Crystal record: Na3BiSbCl9 (P3m1)

This crystal was derived from Cs3BiSbBr9 (P3m1; itself made from Cs3Sb2Br9 by substitution) by replacing Br by Cl, then replacing Cs by Na.

How was it computed?
The geometry is from PBE (VASP, 450 eV cutoff) under symmetry constraints. Single-point runs followed with the hybrid HSE06@PBE (GPAW).

Computing times, on virtual CPUs of a shared server
Method | k-points | One run
PBE (VASP) | 4×4×3 | not given
HSE06@PBE (GPAW) | 2×2×2 | 2.8 min on 4 CPUs
One run is the wall time to compute the 14-atom cell from scratch, at fixed geometry with those k-points, plus any analysis of its bands, orbitals and charges, which differs between methods.

An atom moved by 1.9 Å as the cell relaxed, so its bonds may not be those that it was built with. A machine-learned potential finds that this structure, once disturbed, distorts and gains at least 89 meV per atom. Spin-orbit coupling is left out of the properties listed below, though the crystal holds Bi.

Where are the atoms?
The crystal is trigonal (P3m1). Its primitive cell in extended XYZ format, in Å:
14
Lattice="6.8109 0 -3.9323 -6.8109 0 -3.9323 0 9.3773 0" pbc="T T T"
Cl 3.318 6.241 -5.747
Cl -4.806 3.384 -3.932
Cl 3.318 6.241 -2.117
Cl 1.133 0.104 -5.901
Cl -1.003 3.384 -1.737
Cl -1.003 3.384 -6.128
Cl 0.174 6.241 -3.932
Cl 4.544 0.104 -3.932
Cl 1.133 0.104 -1.963
Sb 0 1.898 0
Na 0 5.399 0
Na 2.27 4.371 -3.932
Na -2.27 7.337 -3.932
Bi 2.27 8.072 -3.932

What does the calculation predict?
Method | Band gap (eV) | Formation energy (eV/atom) | Volume per atom (Å³) | Harmonic-mean electron mass (m_e)
PBE | 2.54 | −1.248 | 35.88 | 0.893
HSE06@PBE | 3.26 | n/a | n/a | n/a

In PBE the gap is indirect; the valence edge is mainly Cl p; the conduction edge is mainly Bi p, Sb p and Cl p. mBJ in the program VASP has no result, as it failed a test of convergence.

What is known of its stability?
At 0 K, the machine-learned potential PET-MAD-S 1.6 finds it unstable, with imaginary vibration at the zone centre (down to 55i cm⁻¹).